Sc3Ga2N5 (I-4m2)

Sc3Ga2N5 was modelled from In3Ga2N5 (I-4m2; itself made from InN by substitution) by replacing In by Sc.

Method
We optimised the atoms and lattice with plane-wave r2SCAN in VASP, keeping the symmetry. We then ran the hybrid HSE06 (VASP) on the result. For comparison we relaxed it with PBEsol (VASP) and the machine-learned potential SevenNet-l3i5.

Computing times, on virtual CPUs of a shared Intel Xeon server
Method | k-points | One run
r2SCAN (VASP) | 9×9×9 | 5.4 min on 2 CPUs
PBEsol (VASP) | 9×9×9 | 6.3 min on 1 CPU
revTPSS (VASP) | 9×9×9 | 8.6 min on 2 CPUs
r2SCANh (VASP) | 5×5×5 | 19 min on 16 CPUs
HSE06 (VASP) | 5×5×5 | 24 min on 16 CPUs
SevenNet-l3i5 | n/a | 1 s on 1 CPU
One run is the wall time to compute the 10-atom cell from scratch, at fixed geometry with those k-points, plus any analysis of its bands, orbitals and charges, which differs between methods.

Properties
Property | r2SCAN | HSE06 | PBEsol | SevenNet-l3i5
Band gap (eV) | 2.47 | 3.22 | 2.04 | n/a
Formation energy (eV/atom) | −1.342 | n/a | −1.236 | −1.146
Volume per atom (Å³) | 13.25 | n/a | 13.05 | 13.54
Bulk modulus (GPa) | 163 | n/a | 160 | 156
Harmonic-mean electron mass (m_e) | 0.848 | n/a | n/a | n/a
Harmonic-mean hole mass (m_e) | 1.08 | n/a | n/a | n/a
Shear modulus (GPa) | 60 | n/a | 56 | 56

In r2SCAN the gap is direct; the valence edge is mainly N p; the conduction edge is mainly Sc d.

Stability
At 0 K, PBEsol finds no imaginary vibration at the zone centre.

Structure
data_Sc3Ga2N5
_symmetry_space_group_name_H-M 'I-4m2'
_symmetry_Int_Tables_number 119
_cell_length_a 3.34
_cell_length_b 3.34
_cell_length_c 23.754
_cell_angle_alpha 90
_cell_angle_beta 90
_cell_angle_gamma 90
loop_
_atom_site_label
_atom_site_fract_x
_atom_site_fract_y
_atom_site_fract_z
N1 0 0.5 0.1597
N2 0.5 0 0.25
N3 0.5 0 0.0536
Ga1 0 0 0.205
Sc1 0 0 0
Sc2 0 0 0.3931

Sc has 4 N at 2.09 to 2.10 Å; Ga has 4 N at 1.98 to 1.99 Å.